Crystal record: Hf3TaAs (Pm-3m)

Hf3TaAs was modelled from Hf3TaN (Pm-3m) by replacing N by As.

Method
r2SCAN: meta-GGA DFT (our DFT code), gave the structure
HSE06: hybrid DFT (our DFT code), relaxed for itself
PBEsol: plane-wave DFT (our DFT code), relaxed for itself
MACE-MPA-0: machine-learned potential, relaxed for itself

Computing times, on virtual CPUs of a shared Intel Xeon server
Method | k-points | One run
r2SCAN (our DFT code) | 9×9×9 | 84 s on 1 CPU
r2SCAN (VASP) | 9×9×9 | not given
PBEsol (our DFT code) | 9×9×9 | 56 s on 1 CPU
r2SCAN (our DFT code, second run) | 9×9×9 | 28 s on 1 CPU
HSE06 (our DFT code) | 7×7×7 | 47 s on 6 CPUs
MACE-MPA-0 | n/a | under 1 s on 1 CPU
One run is the wall time to compute the 5-atom cell from scratch, at fixed geometry with those k-points, plus any analysis of its bands, orbitals and charges, which differs between methods.

A machine-learned potential finds that this structure, once disturbed, distorts and gains at least 641 meV per atom. HSE06 tends to make a metal's bands too wide and its moments too large, so a GGA is often nearer to measurement. The density of states is a broadened average over interpolated bands, and can be 20% or more from the value at the Fermi level itself.

Properties
Property | r2SCAN | HSE06 | PBEsol | MACE-MPA-0
Formation energy (eV/atom) | 0.324 | 0.298 | 0.400 | 0.403
Volume per atom (Å³) | 23.04 | 23.08 | 22.59 | 23.27
Bulk modulus (GPa) | n/a | 128 | 128 | n/a
Density of states at E_F (states/eV per atom) | 0.53 | 0.41 | 0.71 | n/a
Shear modulus (GPa) | n/a | 63 | 57 | n/a
Debye temperature from elasticity (K) | n/a | 274 | 260 | n/a
Highest phonon at Γ (cm⁻¹) | 382 | 387 | 387 | 342

It has no band gap in r2SCAN, and the states at the Fermi level are mainly Ta d and Hf d. It has none in HSE06 either.

Stability
At 0 K, r2SCAN finds it unstable, with imaginary vibration at the zone centre (down to 69i cm⁻¹). In r2SCAN it is unstable against its elements.

Structure
data_Hf3TaAs
_symmetry_space_group_name_H-M 'Pm-3m'
_symmetry_Int_Tables_number 221
_cell_length_a 4.866
_cell_length_b 4.866
_cell_length_c 4.866
_cell_angle_alpha 90
_cell_angle_beta 90
_cell_angle_gamma 90
loop_
_atom_site_label
_atom_site_fract_x
_atom_site_fract_y
_atom_site_fract_z
As1 0.5 0.5 0.5
Hf1 0 0.5 0.5
Ta1 0 0 0